Relaxed structures: NiAl

In NiAl, every Ni atom was replaced by Ti or Co. Each began in the structure of NiAl, and the atoms and the lattice relaxed within its symmetry.

TiAl (Pm-3m), unstable to distortion according to a learned potential, relaxed in LDA (VASP):
{"group": "Pm-3m", "cell": {"a": 3.128}, "sites": [["Al", "1a", 0, 0, 0], ["Ti", "1b", 0.5, 0.5, 0.5]]}

TiAl (Pm-3m), unstable to distortion according to a learned potential, relaxed in PBE (SIESTA):
{"group": "Pm-3m", "cell": {"a": 3.194}, "sites": [["Al", "1a", 0, 0, 0], ["Ti", "1b", 0.5, 0.5, 0.5]]}
